Relaxed structures: YScGaN3

Hydrostatic pressure was applied to YScGaN3. The atoms and the lattice relaxed at each pressure.

YScGaN3 (Imm2), unstable to distortion according to a learned potential, relaxed in LAK (VASP):
{"group": "Imm2", "cell": {"a": 3.231, "b": 4.727, "c": 9.635}, "sites": [["Ga", "2a", 0, 0, 0.3291], ["N", "2b", 0, 0.5, 0.3234], ["N", "2b", 0, 0.5, 0.6842], ["N", "2b", 0, 0.5, 0.9984], ["Sc", "2a", 0, 0, 0.6676], ["Y", "2a", 0, 0, 0.9974]]}

YScGaN3 (Imm2), at 2.5 GPa, relaxed in r2SCAN (VASP):
{"group": "Imm2", "cell": {"a": 3.197, "b": 4.67, "c": 9.518}, "sites": [["Ga", "2a", 0, 0, 0.33], ["N", "2b", 0, 0.5, 0.3233], ["N", "2b", 0, 0.5, 0.6834], ["N", "2b", 0, 0.5, 0.9976], ["Sc", "2a", 0, 0, 0.6677], ["Y", "2a", 0, 0, 0.998]]}

YScGaN3 (Imm2), at 2.5 GPa, relaxed in PBEsol (VASP):
{"group": "Imm2", "cell": {"a": 3.184, "b": 4.64, "c": 9.454}, "sites": [["Ga", "2a", 0, 0, 0.3298], ["N", "2b", 0, 0.5, 0.3234], ["N", "2b", 0, 0.5, 0.6827], ["N", "2b", 0, 0.5, 0.9994], ["Sc", "2a", 0, 0, 0.6669], ["Y", "2a", 0, 0, 0.9978]]}

YScGaN3 (Imm2), at 2.5 GPa, relaxed in LAK (VASP):
{"group": "Imm2", "cell": {"a": 3.217, "b": 4.704, "c": 9.594}, "sites": [["Ga", "2a", 0, 0, 0.3296], ["N", "2b", 0, 0.5, 0.3233], ["N", "2b", 0, 0.5, 0.684], ["N", "2b", 0, 0.5, 0.9978], ["Sc", "2a", 0, 0, 0.6676], ["Y", "2a", 0, 0, 0.9976]]}

YScGaN3 (Imm2), at 5 GPa, relaxed in r2SCAN (VASP):
{"group": "Imm2", "cell": {"a": 3.185, "b": 4.649, "c": 9.481}, "sites": [["Ga", "2a", 0, 0, 0.3302], ["N", "2b", 0, 0.5, 0.3232], ["N", "2b", 0, 0.5, 0.6834], ["N", "2b", 0, 0.5, 0.9973], ["Sc", "2a", 0, 0, 0.6676], ["Y", "2a", 0, 0, 0.9981]]}

YScGaN3 (Imm2), at 5 GPa, relaxed in LAK (VASP):
{"group": "Imm2", "cell": {"a": 3.204, "b": 4.683, "c": 9.554}, "sites": [["Ga", "2a", 0, 0, 0.3302], ["N", "2b", 0, 0.5, 0.3232], ["N", "2b", 0, 0.5, 0.6839], ["N", "2b", 0, 0.5, 0.9973], ["Sc", "2a", 0, 0, 0.6675], ["Y", "2a", 0, 0, 0.9979]]}

YScGaN3 (Imm2), at 7.5 GPa, relaxed in r2SCAN (VASP):
{"group": "Imm2", "cell": {"a": 3.174, "b": 4.629, "c": 9.446}, "sites": [["Ga", "2a", 0, 0, 0.3305], ["N", "2b", 0, 0.5, 0.3231], ["N", "2b", 0, 0.5, 0.6834], ["N", "2b", 0, 0.5, 0.9971], ["Sc", "2a", 0, 0, 0.6675], ["Y", "2a", 0, 0, 0.9983]]}

YScGaN3 (Imm2), at 7.5 GPa, relaxed in PBEsol (VASP):
{"group": "Imm2", "cell": {"a": 3.161, "b": 4.599, "c": 9.381}, "sites": [["Ga", "2a", 0, 0, 0.3303], ["N", "2b", 0, 0.5, 0.3233], ["N", "2b", 0, 0.5, 0.6828], ["N", "2b", 0, 0.5, 0.9989], ["Sc", "2a", 0, 0, 0.6667], ["Y", "2a", 0, 0, 0.9981]]}

YScGaN3 (Imm2), at 7.5 GPa, relaxed in LAK (VASP):
{"group": "Imm2", "cell": {"a": 3.192, "b": 4.662, "c": 9.516}, "sites": [["Ga", "2a", 0, 0, 0.3309], ["N", "2b", 0, 0.5, 0.323], ["N", "2b", 0, 0.5, 0.6838], ["N", "2b", 0, 0.5, 0.9968], ["Sc", "2a", 0, 0, 0.6674], ["Y", "2a", 0, 0, 0.998]]}

YScGaN3 (Imm2), at 10 GPa, relaxed in r2SCAN (VASP):
{"group": "Imm2", "cell": {"a": 3.163, "b": 4.61, "c": 9.413}, "sites": [["Ga", "2a", 0, 0, 0.3307], ["N", "2b", 0, 0.5, 0.3231], ["N", "2b", 0, 0.5, 0.6835], ["N", "2b", 0, 0.5, 0.9969], ["Sc", "2a", 0, 0, 0.6674], ["Y", "2a", 0, 0, 0.9984]]}

YScGaN3 (Imm2), at 10 GPa, relaxed in LAK (VASP):
{"group": "Imm2", "cell": {"a": 3.182, "b": 4.642, "c": 9.484}, "sites": [["Ga", "2a", 0, 0, 0.3308], ["N", "2b", 0, 0.5, 0.3231], ["N", "2b", 0, 0.5, 0.684], ["N", "2b", 0, 0.5, 0.9968], ["Sc", "2a", 0, 0, 0.6672], ["Y", "2a", 0, 0, 0.9981]]}
